Relaxed structures: InGa4AlSb6

In InGa4AlSb6, one Sb atom in 24 (next to 1 Al, 2 Ga and 1 In) was replaced by P, Sn or Te. All runs used one cell of 48 atoms, in which the atoms and the lattice relaxed.

InGa4AlSb6 (P2), relaxed in r2SCAN:
{"group": "P2", "cell": {"a": 6.204, "b": 6.207, "c": 9.825, "beta": 108.4}, "sites": [["Al", "1a", 0, 0.9999, 0], ["Ga", "2e", 0.1677, 0.5001, 0.3354], ["Ga", "2e", 0.3305, 0.0001, 0.6608], ["In", "1c", 0.5, 0.4999, 0], ["Sb", "1b", 0, 0.2542, 0.5], ["Sb", "1d", 0.5, 0.7458, 0.5], ["Sb", "2e", 0.1542, 0.76, 0.8251], ["Sb", "2e", 0.3289, 0.2399, 0.1748]]}

InGa4AlSb6 (P2), relaxed in PBEsol:
{"group": "P2", "cell": {"a": 6.178, "b": 6.181, "c": 9.787, "beta": 108.39}, "sites": [["Al", "1a", 0, 0.9998, 0], ["Ga", "2e", 0.1676, 0.5001, 0.3353], ["Ga", "2e", 0.3304, 0.0001, 0.6606], ["In", "1c", 0.5, 0.4999, 0], ["Sb", "1b", 0, 0.2543, 0.5], ["Sb", "1d", 0.5, 0.7457, 0.5], ["Sb", "2e", 0.1545, 0.7599, 0.825], ["Sb", "2e", 0.3292, 0.24, 0.1749]]}

P substituting for Sb (next to 1 Al, 2 Ga and 1 In) in InGa4AlSb6 (P2), 1 in 24, relaxed in r2SCAN:
48
Lattice="3.0842 9.2724 6.1748 -3.0828 -9.2774 6.1815 12.3514 -0.0058 0.0014" pbc="T T T"
Al 0.023 0.008 0.015
Al 6.178 -0.004 0.004
Sb 1.528 -1.618 1.52
Sb 7.628 -1.623 1.533
Sb 4.68 1.584 1.516
Sb 10.861 1.616 1.484
Ga 0.01 -3.12 3.098
In 9.259 0.01 3.104
Ga 6.176 3.129 3.06
Ga 12.377 3.081 3.093
Ga 6.062 -3.004 3.219
In 3.206 -0.12 3.204
Sb 1.594 -4.632 4.603
Sb 7.685 -4.602 4.616
Sb 4.631 4.635 4.605
Sb 10.804 4.607 4.611
P 4.691 -1.635 4.695
Sb 10.86 -1.63 4.7
Sb 1.53 1.579 4.69
Sb 7.613 1.604 4.701
Al 6.046 -0.142 6.037
Ga 3.22 -3.044 6.057
Ga 0.03 -6.123 6.205
Ga 6.184 -6.134 6.181
Ga 9.262 -3.152 6.188
Al 0.007 -0.003 6.182
Ga 3.087 3.134 6.178
Ga 9.234 3.139 6.203
Ga 6.172 6.125 6.18
Ga 12.325 6.121 6.2
Sb 1.537 -1.63 7.619
Sb 7.629 -1.62 7.618
Sb 4.686 1.564 7.607
Sb 4.641 -4.607 7.711
Sb 10.855 1.614 7.661
Sb 1.544 4.636 7.747
Sb -1.536 -4.634 7.756
Sb 7.712 4.67 7.788
Ga 6.172 3.072 9.231
Ga 0.025 -3.108 9.257
Ga 6.189 -3.123 9.264
In 3.079 0.008 9.269
In 9.244 -0.014 9.251
Ga 12.322 3.133 9.266
Sb 4.686 -1.629 10.871
Sb 10.86 -1.627 10.878
Sb 7.665 1.613 10.872
Sb 1.49 1.654 10.875

P substituting for Sb (next to 1 Al, 2 Ga and 1 In) in InGa4AlSb6 (P2), 1 in 24, relaxed in PBEsol:
48
Lattice="3.0719 9.2376 6.1493 -3.0708 -9.2414 6.1545 12.2992 -0.0045 0.0011" pbc="T T T"
Al 0.024 0.007 0.014
Al 6.153 -0.004 0.004
Sb 1.524 -1.611 1.514
Sb 7.597 -1.617 1.529
Sb 4.657 1.577 1.511
Sb 10.813 1.611 1.478
Ga 6.15 3.118 3.044
Ga 0.01 -3.107 3.086
In 9.219 0.013 3.093
Ga 12.325 3.067 3.08
Ga 6.035 -2.988 3.206
In 3.194 -0.12 3.192
Sb 1.588 -4.615 4.583
Sb 7.651 -4.581 4.595
Sb 4.612 4.616 4.586
Sb 10.758 4.589 4.591
P 4.666 -1.631 4.672
Sb 10.812 -1.623 4.68
Sb 1.527 1.572 4.67
Sb 7.58 1.602 4.682
Ga 3.207 -3.032 6.028
Al 6.018 -0.141 6.007
Ga 0.031 -6.097 6.179
Ga 6.158 -6.106 6.155
Ga 9.223 -3.139 6.163
Al 0.007 -0.004 6.157
Ga 3.074 3.123 6.153
Ga 9.193 3.131 6.178
Ga 6.147 6.1 6.154
Ga 12.272 6.097 6.175
Sb 1.535 -1.627 7.586
Sb 7.598 -1.61 7.585
Sb 4.666 1.556 7.573
Sb 10.807 1.611 7.628
Sb -1.53 -4.616 7.724
Sb 4.62 -4.585 7.678
Sb 1.538 4.62 7.715
Sb 7.682 4.655 7.757
Ga 0.025 -3.093 9.217
Ga 6.164 -3.107 9.225
In 3.064 0.01 9.23
In 9.204 -0.011 9.212
Ga 6.145 3.059 9.189
Ga 12.268 3.124 9.226
Sb 4.663 -1.622 10.824
Sb 10.811 -1.62 10.831
Sb 7.635 1.612 10.825
Sb 1.485 1.652 10.828

Sn substituting for Sb (next to 1 Al, 2 Ga and 1 In) in InGa4AlSb6 (P2), 1 in 24, relaxed in r2SCAN:
48
Lattice="3.0939 9.336 6.1981 -3.1043 -9.3379 6.206 12.3967 -0.0001 -0.0103" pbc="T T T"
Al 6.197 0.001 -0.002
Sb 1.501 -1.625 1.492
Sb 7.687 -1.65 1.477
Sb 4.683 1.628 1.484
Sb 10.892 1.631 1.481
Ga 0.004 -3.132 3.099
Ga 6.165 -3.097 3.125
In 3.139 -0.032 3.137
In 9.283 -0.01 3.086
Ga 6.197 3.114 3.096
Ga 12.388 3.137 3.089
Sb 1.545 -4.657 4.642
Sb 7.741 -4.676 4.601
Sb 4.645 4.659 4.62
Sb 10.845 4.676 4.614
Sn 4.719 -1.636 4.735
Sb 10.893 -1.636 4.7
Sb 1.494 1.628 4.693
Sb 7.702 1.63 4.712
Al 9.292 -9.334 6.197
Ga -0.005 -6.172 6.194
Ga 6.192 -6.16 6.199
Ga 9.283 -3.17 6.187
Ga 3.125 -3.132 6.174
Al 0.001 -0.004 6.199
Al 6.187 0.016 6.196
Ga 3.088 3.16 6.197
Ga 9.296 3.17 6.187
Ga 6.191 6.168 6.202
Ga 12.393 6.175 6.191
Sb 1.487 -1.65 7.686
Sb 7.687 -1.637 7.686
Sb 4.7 1.643 7.698
Sb 10.893 1.629 7.677
Sb -1.558 -4.673 7.776
Sb 4.621 -4.675 7.775
Sb 1.541 4.666 7.776
Sb 7.756 4.667 7.77
Ga -0.008 -3.132 9.304
Ga 6.18 -3.138 9.29
In 3.091 -0.011 9.287
In 9.29 0.001 9.298
Ga 12.394 3.12 9.296
Ga 6.186 3.157 9.305
Sb 4.689 -1.637 10.91
Sb 10.894 -1.64 10.908
Sb 1.494 1.619 10.912
Sb 7.683 1.635 10.906

Sn substituting for Sb (next to 1 Al, 2 Ga and 1 In) in InGa4AlSb6 (P2), 1 in 24, relaxed in PBEsol:
48
Lattice="3.0826 9.2947 6.1737 -3.0912 -9.2961 6.1802 12.3406 0.0023 -0.0086" pbc="T T T"
Al 6.169 0.004 -0.002
Al 12.339 0.005 -0.008
Sb 1.496 -1.616 1.487
Sb 7.653 -1.642 1.473
Sb 4.658 1.622 1.481
Sb 10.841 1.627 1.477
Ga 0.004 -3.116 3.085
Ga 6.134 -3.08 3.111
In 3.126 -0.035 3.124
In 9.241 -0.009 3.073
Ga 6.17 3.097 3.086
Ga 12.334 3.123 3.078
Sb 7.705 -4.651 4.581
Sb 1.537 -4.633 4.624
Sb 4.625 4.638 4.601
Sb 10.797 4.659 4.596
Sn 4.697 -1.626 4.72
Sb 10.842 -1.626 4.681
Sb 1.492 1.621 4.672
Sb 7.671 1.623 4.695
Ga 3.11 -3.119 6.149
Ga -0.005 -6.142 6.168
Ga 6.163 -6.127 6.175
Ga 9.24 -3.155 6.163
Al 0.003 -0.003 6.173
Al 6.161 0.016 6.173
Ga 3.076 3.147 6.173
Ga 9.256 3.16 6.162
Ga 6.164 6.139 6.177
Ga 12.339 6.148 6.167
Sb 10.843 1.625 7.649
Sb -1.551 -4.651 7.744
Sb 4.598 -4.653 7.745
Sb 1.483 -1.644 7.655
Sb 7.656 -1.626 7.658
Sb 4.68 1.639 7.67
Sb 1.537 4.645 7.746
Sb 7.723 4.648 7.74
In 3.079 -0.01 9.247
Ga -0.008 -3.118 9.266
Ga 6.152 -3.121 9.251
In 9.251 0.002 9.263
Ga 6.16 3.144 9.269
Ga 12.34 3.107 9.259
Sb 4.667 -1.629 10.867
Sb 10.844 -1.631 10.865
Sb 1.492 1.612 10.867
Sb 7.653 1.632 10.862

Te substituting for Sb (next to 1 Al, 2 Ga and 1 In) in InGa4AlSb6 (P2), 1 in 24, relaxed in r2SCAN:
48
Lattice="3.1188 9.3486 6.2186 -3.1389 -9.3591 6.2444 12.4543 0.0203 -0.0202" pbc="T T T"
Sb 1.496 -1.654 1.494
Sb 7.746 -1.604 1.472
Sb 4.748 1.651 1.48
Sb 10.956 1.651 1.479
Ga 6.293 -3.188 3.034
In 3.048 0.079 3.048
Ga -0.021 -3.135 3.12
In 9.352 0.021 3.103
Ga 6.224 3.162 3.108
Ga 12.458 3.156 3.09
Sb 1.53 -4.693 4.635
Sb 4.666 4.684 4.642
Sb 10.898 4.683 4.63
Sb 7.775 -4.675 4.662
Te 4.706 -1.635 4.727
Sb 10.939 -1.622 4.724
Sb 7.726 1.647 4.713
Sb 1.491 1.643 4.762
Al -3.137 -9.356 6.243
Ga -0.028 -6.182 6.244
Ga 6.207 -6.187 6.222
Ga 9.337 -3.156 6.219
Al 6.246 0.038 6.242
Al 12.434 0.015 6.209
Ga 3.114 3.186 6.227
Ga 9.343 3.18 6.215
Ga 6.232 6.188 6.204
Ga 12.463 6.19 6.198
Ga 3.023 -3.236 6.301
Sb 1.476 -1.619 7.744
Sb 7.711 -1.639 7.709
Sb 4.7 1.633 7.718
Sb 10.94 1.644 7.711
Sb -1.577 -4.682 7.83
Sb 4.671 -4.68 7.821
Sb 7.761 4.67 7.793
Sb 14.003 4.691 7.793
Ga 6.214 -3.126 9.346
In 9.325 0.009 9.321
Ga 6.227 3.122 9.334
Ga 12.445 3.151 9.318
Ga -0.025 -3.141 9.354
In 3.103 0.005 9.355
Sb 4.703 -1.639 10.963
Sb 10.926 -1.623 10.952
Sb 1.484 1.63 10.97
Sb 7.718 1.626 10.955
Al 6.208 -0.004 12.44

Te substituting for Sb (next to 1 Al, 2 Ga and 1 In) in InGa4AlSb6 (P2), 1 in 24, relaxed in PBEsol:
48
Lattice="3.1078 9.3151 6.1951 -3.124 -9.3224 6.2142 12.3994 0.0213 -0.0161" pbc="T T T"
Sb 1.491 -1.649 1.487
Sb 7.714 -1.597 1.47
Sb 4.728 1.647 1.475
Sb 10.908 1.647 1.477
Ga 6.261 -3.17 3.027
In 3.038 0.076 3.038
Ga -0.02 -3.122 3.106
In 9.311 0.023 3.092
Ga 12.405 3.144 3.082
Ga 6.197 3.153 3.095
Sb 1.526 -4.676 4.613
Sb 7.742 -4.655 4.646
Sb 4.647 4.669 4.624
Sb 10.853 4.667 4.616
Te 4.683 -1.63 4.706
Sb 10.89 -1.615 4.706
Sb 1.489 1.639 4.743
Sb 7.696 1.647 4.693
Al -3.121 -9.32 6.213
Ga -0.025 -6.155 6.217
Ga 6.181 -6.162 6.196
Ga 9.298 -3.145 6.195
Al 6.219 0.038 6.215
Al 12.38 0.018 6.186
Ga 3.102 3.179 6.202
Ga 9.303 3.172 6.194
Ga 6.206 6.164 6.181
Ga 12.408 6.167 6.178
Ga 3.016 -3.222 6.27
Sb 1.475 -1.61 7.711
Sb 7.681 -1.633 7.677
Sb 4.679 1.629 7.686
Sb 10.892 1.643 7.683
Sb -1.567 -4.663 7.795
Sb 4.656 -4.659 7.787
Sb 7.728 4.656 7.764
Sb 13.944 4.677 7.765
Ga -0.022 -3.125 9.312
Ga 6.19 -3.111 9.308
In 3.09 0.008 9.317
In 9.286 0.011 9.281
Ga 6.203 3.108 9.295
Ga 12.392 3.142 9.282
Sb 4.683 -1.631 10.916
Sb 10.879 -1.613 10.908
Sb 1.483 1.631 10.923
Sb 7.691 1.624 10.91
Al 6.184 -0.001 12.387
